Crystal record: Ta12Pt2AgAl (P2/m)

This crystal was built from Mo12Pt2AgAl (P2/m; itself made from Mo3Pt by substitution) by replacing Mo by Ta.

How was it computed?
The geometry is from PBE (VASP, 450 eV cutoff) under symmetry constraints. Values from the machine-learned potential MACE-MPA-0 and LAK (VASP) follow a separate relaxation.

Computing times, on virtual CPUs of a shared server
Method | k-points | One run
PBE (VASP) | 5×6×5 | 2.8 min on 6 CPUs
LAK (VASP) | 5×6×5 | 2.5 min on 12 CPUs
MACE-MPA-0 | n/a | under 1 s on 1 CPU
One run is the wall time to compute the 16-atom cell from scratch, at fixed geometry with those k-points, plus any analysis of its bands, orbitals and charges, which differs between methods.

The density of states is a broadened average over interpolated bands, and can be 20% or more from the value at the Fermi level itself.

Where are the atoms?
The crystal is monoclinic (P2/m). Its primitive cell in POSCAR format:
Ta12Pt2AgAl
1.0
-0.0208 7.3684 0
0 0 5.1968
7.3618 -0.0001 0
Al Ta Ag Pt
1 12 1 2
Direct
0 0.5 0.5
0.1259 0 0.3709
0.8741 0 0.6291
0.1184 0.5 0.1307
0.3665 0.5 0.3826
0.7548 0.2502 0.2491
0.7548 0.7498 0.2491
0.6228 0 0.8783
0.3772 0 0.1217
0.6335 0.5 0.6174
0.8816 0.5 0.8693
0.2452 0.2502 0.7509
0.2452 0.7498 0.7509
0.5 0 0.5
0 0 0
0.5 0.5 0

What does the calculation predict?
Method | Formation energy (eV/atom) | Volume per atom (Å³) | Bulk modulus (GPa) | Density of states within 0.4 eV of E_F (states/eV per atom)
PBE | −0.186 | 17.62 | n/a | 0.92
MACE-MPA-0 | −0.201 | 17.26 | 200 | n/a
LAK | n/a | 18.03 | n/a | 0.83

It has no band gap in PBE, and the states at the Fermi level are mainly Ta d.

What is known of its stability?
At 0 K, MACE-MPA-0 finds no imaginary vibration in a supercell of 32 atoms.